Relaxed structures: LaAlO3

In LaAlO3, one Al atom in 8 was replaced by Na, Rh or Re. All runs used one cell of 40 atoms, in which the atoms and the lattice relaxed.

Na substituting for Al in LaAlO3 (R-3c), 1 in 8, spin-polarized, relaxed in r2SCAN:
{"group": "R-3", "cell": {"a": 10.895, "c": 13.158}, "sites": [["Al", "3b", 0, 0, 0.5], ["Al", "9d", 0, 0.5, 0.5], ["Al", "9e", 0, 0.5, 0], ["La", "6c", 0, 0, 0.244], ["La", "18f", 0.0012, 0.4994, 0.2516], ["Na", "3a", 0, 0, 0], ["O", "18f", 0.003, 0.2744, 0.7436], ["O", "18f", 0.0074, 0.2303, 0.246], ["O", "18f", 0.0591, 0.1811, 0.9099], ["O", "18f", 0.0669, 0.9002, 0.417]]}

Na substituting for Al in LaAlO3 (R-3c), 1 in 8, spin-polarized, relaxed in PBEsol:
{"group": "R-3", "cell": {"a": 10.862, "c": 13.086}, "sites": [["Al", "3b", 0, 0, 0.5], ["Al", "9d", 0, 0.5, 0.5], ["Al", "9e", 0, 0.5, 0], ["La", "6c", 0, 0, 0.2431], ["La", "18f", 0.0015, 0.4998, 0.2519], ["Na", "3a", 0, 0, 0], ["O", "18f", 0.0039, 0.2768, 0.7428], ["O", "18f", 0.0078, 0.2284, 0.245], ["O", "18f", 0.0562, 0.1808, 0.9104], ["O", "18f", 0.066, 0.8992, 0.417]]}

Rh substituting for Al in LaAlO3 (R-3c), 1 in 8, relaxed in r2SCAN:
{"group": "R-3", "cell": {"a": 10.822, "c": 13.152}, "sites": [["Al", "3b", 0, 0, 0.5], ["Al", "9d", 0, 0.5, 0.5], ["Al", "9e", 0, 0.5, 0], ["La", "6c", 0, 0, 0.2476], ["La", "18f", 0.005, 0.5035, 0.2507], ["O", "18f", 0.0043, 0.2714, 0.745], ["O", "18f", 0.0047, 0.2326, 0.2458], ["O", "18f", 0.0568, 0.1735, 0.9134], ["O", "18f", 0.0709, 0.9042, 0.4169], ["Rh", "3a", 0, 0, 0]]}

Rh substituting for Al in LaAlO3 (R-3c), 1 in 8, relaxed in PBEsol:
{"group": "R-3", "cell": {"a": 10.787, "c": 13.074}, "sites": [["Al", "3b", 0, 0, 0.5], ["Al", "9d", 0, 0.5, 0.5], ["Al", "9e", 0, 0.5, 0], ["La", "6c", 0, 0, 0.2465], ["La", "18f", 0.0058, 0.5043, 0.251], ["O", "18f", 0.0048, 0.2309, 0.2453], ["O", "18f", 0.0049, 0.2732, 0.7447], ["O", "18f", 0.0537, 0.1729, 0.9139], ["O", "18f", 0.0698, 0.9031, 0.4169], ["Rh", "3a", 0, 0, 0]]}

Re substituting for Al in LaAlO3 (R-3c), 1 in 8, spin-polarized, relaxed in r2SCAN:
{"group": "R-3", "cell": {"a": 10.895, "c": 13.065}, "sites": [["Al", "3b", 0, 0, 0.5], ["Al", "9d", 0, 0.5, 0.5], ["Al", "9e", 0, 0.5, 0], ["La", "6c", 0, 0, 0.2419], ["La", "18f", 0.0097, 0.5062, 0.2515], ["O", "18f", 0.0039, 0.2717, 0.7444], ["O", "18f", 0.0065, 0.2309, 0.2436], ["O", "18f", 0.0584, 0.1803, 0.9181], ["O", "18f", 0.072, 0.9055, 0.4169], ["Re", "3a", 0, 0, 0]]}

Re substituting for Al in LaAlO3 (R-3c), 1 in 8, spin-polarized, relaxed in PBEsol:
{"group": "R-3", "cell": {"a": 10.855, "c": 12.993}, "sites": [["Al", "3b", 0, 0, 0.5], ["Al", "9d", 0, 0.5, 0.5], ["Al", "9e", 0, 0.5, 0], ["La", "6c", 0, 0, 0.2406], ["La", "18f", 0.0103, 0.5068, 0.2517], ["O", "18f", 0.0046, 0.2734, 0.7441], ["O", "18f", 0.0066, 0.2296, 0.243], ["O", "18f", 0.0558, 0.1796, 0.9187], ["O", "18f", 0.0714, 0.9047, 0.4169], ["Re", "3a", 0, 0, 0]]}
